Computed properties of Mn2FePdNi2 (P4mm)

The starting structure is that of NiMn (P4/mmm), with 1/3 of the Mn replaced by Fe and 1/3 of the Ni replaced by Pd in one ordered arrangement.

r2SCAN: meta-GGA DFT (our DFT code), gave the structure
HSE06: hybrid DFT (our DFT code), at the r2SCAN geometry
PBEsol: plane-wave DFT (our DFT code), relaxed for itself
SevenNet-0: machine-learned potential, relaxed for itself

Computing times, on virtual CPUs of a shared AMD EPYC server
Method | k-points | One run
r2SCAN (our DFT code) | 13×13×4 | 2.6 min on 1 CPU
r2SCAN (VASP) | 13×13×4 | not given
PBEsol (our DFT code) | 13×13×4 | 1.8 min on 1 CPU
r2SCAN+rVV10 (our DFT code) | 13×13×4 | 98 s on 1 CPU
HSE06 (our DFT code) | 12×12×4 | 1.9 min on 12 CPUs
SevenNet-0 | n/a | under 1 s on 1 CPU
PBEsol+DMFT (w2dynamics) | 12×12×4 | not given
One run is the wall time to compute the 6-atom cell from scratch, at fixed geometry with those k-points, plus any analysis of its bands, orbitals and charges, which differs between methods. DMFT's k-points and times are for primitive cells, which can have fewer atoms, and one run covers its bands and all the iterations of its loop.

r2SCAN tends to overstate a metal's moments. The formation energy's elemental references include antiferromagnetic fcc Mn. HSE06 tends to make a metal's bands too wide and its moments too large, so a GGA is often nearer to measurement. The density of states is a broadened average over interpolated bands, and can be 20% or more from the value at the Fermi level itself. Bulk Mn2FePdNi2 was computed with parallel spins. At its relaxed geometry under PBEsol, the lower of two antiparallel starts ends within 15 meV per magnetic atom, so the true order is left open.

Tetragonal, P4mm (No. 99), with a = 2.791 Å, c = 9.902 Å
Mn 1a (0, 0, 0.333), 1a (0, 0, 0.649)
Fe 1a (0, 0, 0.018)
Ni 1b (1/2, 1/2, 0.176), 1b (1/2, 1/2, 0.487)
Pd 1b (1/2, 1/2, 0.837)

Formation energy (eV/atom): r2SCAN gives −0.228, PBEsol gives 0.034, SevenNet-0 gives 0.026
Spin moment per atom (μB): r2SCAN gives 2.14, HSE06 gives 2.20, PBEsol gives 1.96
Volume per atom (Å³): r2SCAN gives 12.85, PBEsol gives 12.28, SevenNet-0 gives 12.74
Bulk modulus (GPa): PBEsol gives 175, SevenNet-0 gives 146
Density of states at E_F (states/eV per atom): r2SCAN gives 0.46, HSE06 gives 0.29, PBEsol gives 0.74
Shear modulus (GPa): PBEsol gives 69, SevenNet-0 gives 60
Debye temperature from elasticity (K): PBEsol gives 405, SevenNet-0 gives 380
Highest phonon at Γ (cm⁻¹): PBEsol gives 273, SevenNet-0 gives 297

It has no band gap in r2SCAN. It has none in HSE06 either. Dynamical mean-field theory (PBEsol+DMFT in w2dynamics; U = 6.6 eV and J = 0.82 eV on Fe d; U = 6 eV and J = 0.76 eV on Mn d; U = 8.5 eV and J = 0.93 eV on Ni d; U = 5.1 eV and J = 0.7 eV on Pd d) describes the paramagnet at 600 K. Such results depend on U and J. The paramagnet is a bad metal, in which d electrons of Mn scatter too strongly to form quasiparticles, so it has no mass enhancement. It has unscreened d moments of up to 3.8 μB.

At 0 K, PBEsol finds no imaginary vibration at the zone centre.